Relaxed structures: GaNbC2

One point defect at a time was put into GaNbC2: C vacancy (next to 3 Ga and 1 Nb); Ga-on-Nb antisite; Ga vacancy. The perfect cell has 32 atoms. Its lattice was held, and the atoms relaxed.

GaNbC2 (P63mc), relaxed in PBEsol (GPAW):
{"group": "P6_3mc", "cell": {"a": 3.454, "c": 10.279}, "sites": [["C", "2a", 0, 0, 0.0024], ["C", "2b", "1/3", "2/3", 0.7594], ["Ga", "2b", "1/3", "2/3", 0.553], ["Nb", "2a", 0, 0, 0.3092]]}

A neutral C vacancy (next to 3 Ga and 1 Nb) in GaNbC2 (P63mc), 32-atom cell, relaxed in PBEsol (GPAW):
{"group": "P3m1", "cell": {"a": 6.908, "c": 10.279}, "sites": [["C", "1a", 0, 0, 0.9957], ["C", "1b", "1/3", "2/3", 0.7385], ["C", "1c", "2/3", "1/3", 0.2376], ["C", "3d", 0.0003, 0.5001, 0.9983], ["C", "3d", 0.1648, 0.3297, 0.2458], ["C", "3d", 0.327, 0.1635, 0.7392], ["C", "3d", 0.5015, 0.0031, 0.496], ["Ga", "1b", "1/3", "2/3", 0.9467], ["Ga", "1c", "2/3", "1/3", 0.444], ["Ga", "3d", 0.1672, 0.3345, 0.4503], ["Ga", "3d", 0.3335, 0.1668, 0.9469], ["Nb", "1a", 0, 0, 0.1898], ["Nb", "1a", 0, 0, 0.68], ["Nb", "3d", 0.0004, 0.5002, 0.1925], ["Nb", "3d", 0.0006, 0.5003, 0.691]]}

A neutral Ga-on-Nb antisite in GaNbC2 (P63mc), 32-atom cell, relaxed in PBEsol (GPAW):
{"group": "P3m1", "cell": {"a": 6.908, "c": 10.279}, "sites": [["C", "1a", 0, 0, 0.0024], ["C", "1a", 0, 0, 0.4796], ["C", "1b", "1/3", "2/3", 0.747], ["C", "1c", "2/3", "1/3", 0.2444], ["C", "3d", 0.0031, 0.5015, 0.5004], ["C", "3d", 0.1682, 0.3363, 0.238], ["C", "3d", 0.3298, 0.1649, 0.7403], ["C", "3d", 0.5014, 0.0028, 0.9955], ["Ga", "1a", 0, 0, 0.6822], ["Ga", "1b", "1/3", "2/3", 0.9498], ["Ga", "1c", "2/3", "1/3", 0.453], ["Ga", "3d", 0.1666, 0.3331, 0.4473], ["Ga", "3d", 0.3278, 0.1639, 0.9446], ["Nb", "1a", 0, 0, 0.1971], ["Nb", "3d", 0.5003, 0.0005, 0.6959], ["Nb", "3d", 0.5005, 0.0009, 0.1887]]}

A neutral Ga vacancy in GaNbC2 (P63mc), 32-atom cell, spin-polarized, relaxed in PBEsol (GPAW):
{"group": "P3m1", "cell": {"a": 6.908, "c": 10.279}, "sites": [["C", "1a", 0, 0, 0.7424], ["C", "1b", "1/3", "2/3", 0.2568], ["C", "1c", "2/3", "1/3", 0.0086], ["C", "1c", "2/3", "1/3", 0.4804], ["C", "3d", 0.1652, 0.3304, 0.5023], ["C", "3d", 0.1829, 0.3657, 0.9951], ["C", "3d", 0.3262, 0.1631, 0.2365], ["C", "3d", 0.5036, 0.0073, 0.7365], ["Ga", "1b", "1/3", "2/3", 0.4575], ["Ga", "3d", 0.3248, 0.1624, 0.4473], ["Ga", "3d", 0.5082, 0.0164, 0.9404], ["Nb", "1c", "2/3", "1/3", 0.2081], ["Nb", "1c", "2/3", "1/3", 0.677], ["Nb", "3d", 0.1646, 0.3291, 0.6978], ["Nb", "3d", 0.1707, 0.3414, 0.1876]]}
